Relaxed structures: WMo3S8

In WMo3S8, one Mo atom in 6 (site 3 of 3) was replaced by Fe, Ta or Re. All runs used one cell of 24 atoms, in which the atoms and the lattice relaxed.

Fe substituting for Mo (site 3 of 3) in WMo3S8 (Pmm2), 1 in 6, spin-polarized, relaxed in PBE+D3(BJ) (VASP):
{"group": "Amm2", "cell": {"a": 12.027, "b": 6.297, "c": 10.907}, "sites": [["Fe", "2a", 0, 0, 0.4167], ["Mo", "2a", 0, 0, 0.9178], ["Mo", "2b", 0.5, 0, 0.0838], ["Mo", "2b", 0.5, 0, 0.5838], ["Mo", "4d", 0, 0.2482, 0.166], ["S", "4c", 0.1256, 0, 0.5786], ["S", "4c", 0.1308, 0, 0.0833], ["S", "4c", 0.3693, 0, 0.9166], ["S", "4c", 0.3696, 0, 0.4167], ["S", "8f", 0.1256, 0.2429, 0.3357], ["S", "8f", 0.3693, 0.2498, 0.6667], ["W", "4e", 0.5, 0.25, 0.8329]]}

Ta substituting for Mo (site 3 of 3) in WMo3S8 (Pmm2), 1 in 6, relaxed in PBE+D3(BJ) (VASP):
{"group": "Amm2", "cell": {"a": 11.944, "b": 6.353, "c": 11.005}, "sites": [["Mo", "2a", 0, 0, 0.9163], ["Mo", "2b", 0.5, 0, 0.0838], ["Mo", "2b", 0.5, 0, 0.5839], ["Mo", "4d", 0, 0.2495, 0.6668], ["S", "4c", 0.129, 0, 0.0833], ["S", "4c", 0.131, 0, 0.5855], ["S", "4c", 0.3695, 0, 0.9166], ["S", "4c", 0.3696, 0, 0.4167], ["S", "8f", 0.1309, 0.2467, 0.8322], ["S", "8f", 0.3695, 0.2499, 0.6668], ["Ta", "2a", 0, 0, 0.4166], ["W", "4e", 0.5, 0.2499, 0.8329]]}

Re substituting for Mo (site 3 of 3) in WMo3S8 (Pmm2), 1 in 6, spin-polarized, relaxed in PBE+D3(BJ) (VASP):
{"group": "Amm2", "cell": {"a": 12.033, "b": 6.292, "c": 10.899}, "sites": [["Mo", "2a", 0, 0, 0.9192], ["Mo", "2b", 0.5, 0, 0.0839], ["Mo", "2b", 0.5, 0, 0.5837], ["Mo", "4d", 0, 0.2461, 0.1656], ["Re", "2a", 0, 0, 0.4161], ["S", "4c", 0.1294, 0, 0.5825], ["S", "4c", 0.1318, 0, 0.0834], ["S", "4c", 0.3693, 0, 0.9167], ["S", "4c", 0.3694, 0, 0.4167], ["S", "8f", 0.1297, 0.2491, 0.3337], ["S", "8f", 0.3691, 0.2499, 0.6667], ["W", "4e", 0.5, 0.2499, 0.3329]]}
